Relaxed structures from a DFT study of Mo on Ge's site in GeSe (Pnma)

They can include metastable forms and reference structures, such as a clean host or a free molecule. Learned potentials proposed many of the starting structures, and made any amorphous part.

A periodic cell (Ge23MoSe24, charge +4), relaxed in DD-RSH-CAM:
48
Lattice="0 -3.7969 -9.0978 0 -11.3908 0 -10.9665 0 -4.5489" pbc="T T T"
Mo -10.224 -14.257 -13.315
Se -9.576 -12.326 -11.854
Se -9.555 -4.739 -11.837
Se -9.315 -8.554 -11.579
Ge -7.176 -12.407 -10.858
Ge -6.928 -8.512 -10.753
Ge -7.19 -4.626 -10.75
Ge -1.265 -8.664 -9.28
Se -7.482 -10.477 -9.203
Se -7.775 -2.773 -9.178
Se -7.452 -6.567 -9.144
Se -3.65 -4.753 -8.968
Se -3.703 -12.473 -8.895
Se -3.766 -8.609 -8.928
Ge -9.881 -10.371 -8.436
Ge -9.89 -6.583 -8.309
Ge -10.251 -2.778 -8.103
Ge -4.076 -10.53 -7.24
Ge -4.002 -6.685 -7.249
Ge -3.926 -2.955 -7.215
Se -1.541 -10.438 -6.862
Se -1.476 -6.677 -6.881
Se -1.276 -2.858 -6.949
Se -9.286 -4.712 -6.725
Se -9.498 -12.12 -6.557
Se -9.477 -8.583 -6.61
Ge -6.705 -4.615 -6.284
Ge -6.94 -12.182 -6.204
Ge -6.894 -8.556 -6.212
Ge -0.694 -4.818 -5.374
Ge -0.854 -12.294 -5.302
Ge -1.163 -8.554 -5.177
Se -3.36 -12.499 -4.674
Se -3.647 -8.542 -4.628
Se -7.026 -6.556 -4.62
Se -7.095 -2.761 -4.551
Se -7.592 -10.368 -4.528
Se -3.103 -4.774 -4.377
Ge -9.509 -6.487 -4.308
Ge -9.56 -3.011 -4.247
Ge -4.2 -10.574 -3.155
Ge -3.928 -6.665 -2.863
Ge -3.834 -2.868 -2.894
Se -1.814 -10.449 -2.394
Se -1.504 -6.75 -1.977
Se -1.452 -2.809 -1.873
Ge -1.358 -8.802 -0.588
Ge -1.355 -0.678 -0.59

A periodic cell (Ge23MoSe24, charge +3, net moment 1 μB), relaxed in DD-RSH-CAM:
48
Lattice="0 -3.7969 -9.0978 0 -11.3908 0 -10.9665 0 -4.5489" pbc="T T T"
Mo -10.355 -14.181 -12.936
Se -9.503 -12.231 -11.557
Se -9.52 -4.773 -11.569
Se -9.31 -8.515 -11.535
Ge -7.047 -12.344 -10.912
Ge -6.874 -8.493 -10.857
Ge -7.059 -4.62 -10.916
Ge -1.302 -8.577 -9.394
Se -7.283 -10.425 -9.241
Se -7.227 -6.548 -9.231
Se -7.452 -2.796 -9.236
Se -3.795 -8.596 -8.964
Se -3.681 -4.753 -8.999
Se -3.71 -12.427 -8.936
Ge -9.731 -10.41 -8.562
Ge -9.664 -6.613 -8.514
Ge -9.907 -2.864 -8.4
Ge -4.073 -10.497 -7.258
Ge -4.071 -6.684 -7.296
Ge -4.026 -2.926 -7.286
Se -9.374 -12.316 -6.884
Se -9.362 -8.513 -6.87
Se -1.551 -6.678 -6.858
Se -1.553 -10.452 -6.825
Se -9.259 -4.751 -6.827
Se -1.453 -2.859 -6.764
Ge -6.92 -12.194 -6.184
Ge -6.884 -8.597 -6.162
Ge -6.736 -4.67 -6.24
Ge -1.152 -8.557 -5.166
Ge -0.894 -4.855 -5.219
Ge -1.048 -12.277 -5.132
Se -3.571 -12.441 -4.594
Se -7.748 -10.409 -4.575
Se -3.647 -8.562 -4.591
Se -7.107 -6.6 -4.572
Se -7.165 -2.781 -4.567
Se -3.366 -4.796 -4.378
Ge -9.59 -6.545 -4.177
Ge -9.64 -2.908 -4.156
Ge -4.189 -10.517 -3.022
Ge -3.994 -6.721 -2.821
Ge -3.947 -2.875 -2.832
Se -1.76 -10.444 -2.324
Se -1.549 -6.721 -2.021
Se -1.514 -2.818 -2.01
Ge -1.34 -8.72 -0.56
Ge -1.319 -0.788 -0.569

A periodic cell (Ge23MoSe24, charge -4), relaxed in DD-RSH-CAM:
48
Lattice="0 -3.7969 -9.0978 0 -11.3908 0 -10.9665 0 -4.5489" pbc="T T T"
Ge -10.448 -10.238 -12.889
Ge -9.773 -6.556 -12.858
Mo -10.38 -14.408 -12.615
Se -9.549 -12.287 -11.364
Se -9.131 -8.436 -11.161
Se -9.233 -4.798 -11.179
Ge -7.004 -12.275 -11.124
Ge -6.701 -4.72 -10.887
Ge -6.671 -8.449 -10.723
Se -7.001 -2.754 -9.312
Se -7.037 -10.484 -9.208
Ge -0.542 -12.533 -9.064
Se -3.319 -4.727 -9.052
Se -3.136 -12.433 -9.001
Se -3.655 -8.618 -9.034
Se -6.922 -6.532 -9.022
Ge -9.487 -6.579 -8.912
Ge -9.546 -10.405 -8.846
Ge -9.487 -2.795 -8.838
Ge -3.894 -10.623 -7.427
Ge -3.885 -6.636 -7.39
Ge -3.829 -2.893 -7.374
Se -9.349 -12.345 -7.14
Se -9.451 -8.513 -7.138
Se -9.375 -4.648 -7.079
Se -1.527 -6.696 -6.613
Se -1.533 -10.46 -6.547
Se -1.452 -2.992 -6.482
Ge -7.063 -12.144 -6.154
Ge -7.034 -4.77 -6.237
Ge -7.207 -8.6 -6.119
Ge -1.41 -8.529 -4.862
Se -3.939 -12.419 -4.698
Ge -1.369 -12.432 -4.721
Se -3.978 -4.818 -4.661
Se -3.942 -8.619 -4.64
Se -7.758 -6.608 -4.649
Ge -1.427 -4.864 -4.633
Se -7.354 -2.777 -4.6
Se -7.986 -10.459 -4.489
Ge -4.22 -2.916 -2.96
Ge -4.163 -10.554 -2.887
Ge -4.262 -6.729 -2.938
Se -1.72 -10.453 -2.519
Se -1.74 -2.862 -2.5
Se -1.829 -6.737 -2.374
Ge -1.319 -4.794 -0.898
Ge -0.894 -0.278 -0.515
